Trigonal Ru3Ir2Ni from first principles

The starting structure is that of Ru (P6_3/mmc), with 1/3 of the Ru replaced by Ir and 1/6 of the Ru replaced by Ni in one ordered arrangement.

How was it computed?
Structure relaxed by r2SCAN in our DFT code. Also run on that structure: the hybrid HSE06 (our DFT code). Relaxed separately: PBEsol (our DFT code).

Computing times, on virtual CPUs of a shared AMD EPYC server
Method | k-points | One run
r2SCAN (our DFT code) | 16×16×3 | 78 s on 1 CPU
r2SCAN (VASP) | 16×16×3 | not given
PBEsol (our DFT code) | 16×16×3 | 40 s on 1 CPU
r2SCAN+rVV10 (our DFT code) | 16×16×3 | 50 s on 1 CPU
HSE06 (our DFT code) | 15×15×3 | 74 s on 8 CPUs
One run is the wall time to compute the 6-atom cell from scratch, at fixed geometry with those k-points, plus any analysis of its bands, orbitals and charges, which differs between methods.

The properties listed below are for a state with no moment on Ni. HSE06 tends to make a metal's bands too wide and its moments too large, so a GGA is often nearer to measurement. The density of states is a broadened average over interpolated bands, and can be 20% or more from the value at the Fermi level itself.

Where are the atoms?
data_Ru3Ir2Ni
_symmetry_space_group_name_H-M 'P3m1'
_symmetry_Int_Tables_number 156
_cell_length_a 2.699
_cell_length_b 2.699
_cell_length_c 12.683
_cell_angle_alpha 90
_cell_angle_beta 90
_cell_angle_gamma 120
loop_
_atom_site_label
_atom_site_fract_x
_atom_site_fract_y
_atom_site_fract_z
Ni1 0.3333 0.6667 0.0795
Ru1 0.6667 0.3333 0.5885
Ru2 0.3333 0.6667 0.7552
Ru3 0.6667 0.3333 0.9199
Ir1 0.6667 0.3333 0.2407
Ir2 0.3333 0.6667 0.4162

What is known of its stability?
At 0 K, PBEsol finds no imaginary vibration at the zone centre. In r2SCAN it is unstable against its elements.

What does the calculation predict?
Property | Method and value
Formation energy (eV/atom) | r2SCAN gives 0.048, PBEsol gives 0.037
Volume per atom (Å³) | r2SCAN gives 13.34, PBEsol gives 13.19
Bulk modulus (GPa) | PBEsol gives 337
Density of states at E_F (states/eV per atom) | r2SCAN gives 1.02, HSE06 gives 0.73, PBEsol gives 1.06
Shear modulus (GPa) | PBEsol gives 161

It has no band gap in r2SCAN, and the states at the Fermi level are mainly Ru d, Ir d and Ni d. It has none in HSE06 either. The machine-learned potential SevenNet-l3i5 disagrees on the shear modulus, giving 81 GPa.